Relaxed structures: TiMnCoGe

One point defect at a time was put into TiMnCoGe: Ge-on-Co antisite; Mn-on-Ge antisite; Co-on-Ge antisite. The perfect cell has 32 atoms. Its lattice was held, and the atoms relaxed.

A neutral Ge-on-Co antisite in TiMnCoGe (F-43m), 32-atom cell, spin-polarized, relaxed in r2SCAN (VASP):
{"group": "F-43m", "cell": {"a": 11.544}, "sites": [["Co", "4b", 0, 0, 0.5], ["Co", "24g", 0, 0.25, 0.25], ["Ge", "4a", 0, 0, 0], ["Ge", "16e", 0.1251, 0.1251, 0.3749], ["Ge", "16e", 0.1304, 0.1304, 0.8696], ["Mn", "4c", 0.25, 0.25, 0.25], ["Mn", "4d", 0.25, 0.25, 0.75], ["Mn", "24f", 0, 0, 0.2475], ["Ti", "16e", 0.1239, 0.1239, 0.6239], ["Ti", "16e", 0.1264, 0.1264, 0.1264]]}

A neutral Ge-on-Co antisite in TiMnCoGe (F-43m), 32-atom cell, spin-polarized, relaxed in PBEsol (VASP):
{"group": "F-43m", "cell": {"a": 11.485}, "sites": [["Co", "4b", 0, 0, 0.5], ["Co", "24g", 0.0001, 0.25, 0.25], ["Ge", "4a", 0, 0, 0], ["Ge", "16e", 0.1247, 0.1247, 0.3753], ["Ge", "16e", 0.1301, 0.1301, 0.8699], ["Mn", "4c", 0.25, 0.25, 0.25], ["Mn", "4d", 0.25, 0.25, 0.75], ["Mn", "24f", 0, 0, 0.2473], ["Ti", "16e", 0.124, 0.124, 0.624], ["Ti", "16e", 0.127, 0.127, 0.127]]}

A neutral Mn-on-Ge antisite in TiMnCoGe (F-43m), 32-atom cell, spin-polarized, relaxed in r2SCAN (VASP):
{"group": "F-43m", "cell": {"a": 11.544}, "sites": [["Co", "16e", 0.124, 0.124, 0.376], ["Co", "16e", 0.1249, 0.1249, 0.8751], ["Ge", "4c", 0.25, 0.25, 0.25], ["Ge", "24f", 0, 0, 0.2492], ["Mn", "4d", 0.25, 0.25, 0.75], ["Mn", "16e", 0.1251, 0.1251, 0.1251], ["Mn", "16e", 0.127, 0.127, 0.627], ["Ti", "4a", 0, 0, 0], ["Ti", "4b", 0, 0, 0.5], ["Ti", "24g", 0.0005, 0.25, 0.25]]}

A neutral Mn-on-Ge antisite in TiMnCoGe (F-43m), 32-atom cell, spin-polarized, relaxed in PBEsol (VASP):
{"group": "F-43m", "cell": {"a": 11.485}, "sites": [["Co", "16e", 0.1237, 0.1237, 0.3763], ["Co", "16e", 0.1248, 0.1248, 0.8752], ["Ge", "4c", 0.25, 0.25, 0.25], ["Ge", "24f", 0, 0, 0.249], ["Mn", "4d", 0.25, 0.25, 0.75], ["Mn", "16e", 0.1251, 0.1251, 0.1251], ["Mn", "16e", 0.1283, 0.1283, 0.6283], ["Ti", "4a", 0, 0, 0], ["Ti", "4b", 0, 0, 0.5], ["Ti", "24g", 0.0001, 0.25, 0.75]]}

A neutral Co-on-Ge antisite in TiMnCoGe (F-43m), 32-atom cell, spin-polarized, relaxed in r2SCAN (VASP):
{"group": "F-43m", "cell": {"a": 11.544}, "sites": [["Co", "4d", 0.25, 0.25, 0.75], ["Co", "16e", 0.1239, 0.1239, 0.3761], ["Co", "16e", 0.1247, 0.1247, 0.8753], ["Ge", "4c", 0.25, 0.25, 0.25], ["Ge", "24f", 0, 0, 0.2485], ["Mn", "16e", 0.1253, 0.1253, 0.1253], ["Mn", "16e", 0.128, 0.128, 0.628], ["Ti", "4a", 0, 0, 0], ["Ti", "4b", 0, 0, 0.5], ["Ti", "24g", 0.0003, 0.25, 0.75]]}

A neutral Co-on-Ge antisite in TiMnCoGe (F-43m), 32-atom cell, spin-polarized, relaxed in PBEsol (VASP):
{"group": "F-43m", "cell": {"a": 11.485}, "sites": [["Co", "4d", 0.25, 0.25, 0.75], ["Co", "16e", 0.1239, 0.1239, 0.3761], ["Co", "16e", 0.1242, 0.1242, 0.8758], ["Ge", "4c", 0.25, 0.25, 0.25], ["Ge", "24f", 0, 0, 0.2485], ["Mn", "16e", 0.1254, 0.1254, 0.1254], ["Mn", "16e", 0.128, 0.128, 0.628], ["Ti", "4a", 0, 0, 0], ["Ti", "4b", 0, 0, 0.5], ["Ti", "24g", 0.0013, 0.25, 0.75]]}
